Crystal record: MgHg4Zn2Te7 (Imm2)

MgHg4Zn2Te7 was derived from MgCd4Zn2Te7 (Imm2; itself made from CdTe by substitution) by replacing Cd by Hg.

How was it computed?
r2SCAN: meta-GGA DFT (VASP), gave the structure
HSE06: hybrid DFT (VASP), at the r2SCAN geometry
PBEsol: plane-wave DFT (VASP), relaxed for itself

Computing times, on virtual CPUs of a shared Intel Xeon server
Method | k-points | One run
r2SCAN (VASP) | 6×6×6 | 5.1 min on 16 CPUs
PBEsol (VASP) | 6×6×6 | 3.2 min on 6 CPUs
HSE06 (VASP) | 3×3×3 | 7.3 min on 16 CPUs
One run is the wall time to compute the 14-atom cell from scratch, at fixed geometry with those k-points, plus any analysis of its bands, orbitals and charges, which differs between methods.

Spin-orbit coupling is left out of the properties listed below, though the crystal holds Hg and Te.

Where are the atoms?
The crystal is orthorhombic, Imm2 (No. 44), with a = 4.533 Å, b = 4.539 Å, c = 45.158 Å. Its sites are Mg 2a (0, 0, 0.0030); Zn 2a (0, 0, 0.2852), 2a (0, 0, 0.5713); Hg 2a (0, 0, 0.4295), 2a (0, 0, 0.8545), 2a (0, 0, 0.7157), 2a (0, 0, 0.1406); Te 2b (0, 1/2, 0.3921), 2b (1/2, 0, 0.3168), 2b (0, 1/2, 0.2535), 2b (1/2, 0, 0.1782), 2b (0, 1/2, 0.1030), 2b (1/2, 0, 0.0392), 2b (1/2, 0, 0.4674). Mg has 4 Te at 2.78 to 2.79 Å; Zn has 4 Te at 2.68 to 2.69 Å; Hg has 4 Te at 2.83 to 2.84 Å.

What does the calculation predict?
Band gap (eV): r2SCAN gives 0.38, HSE06 gives 0.79, PBEsol gives 0.00
Formation energy (eV/atom): r2SCAN gives −0.409, PBEsol gives −0.300
Volume per atom (Å³): r2SCAN gives 33.18, PBEsol gives 32.44
Harmonic-mean electron mass (m_e): r2SCAN gives 0.041
Harmonic-mean hole mass (m_e): r2SCAN gives 0.11

In r2SCAN the valence edge is mainly Te p; the conduction edge is mainly Hg s and Te s.

What is known of its stability?
At 0 K, the machine-learned potential MACE-MPA-0 finds no imaginary vibration in a supercell of 56 atoms.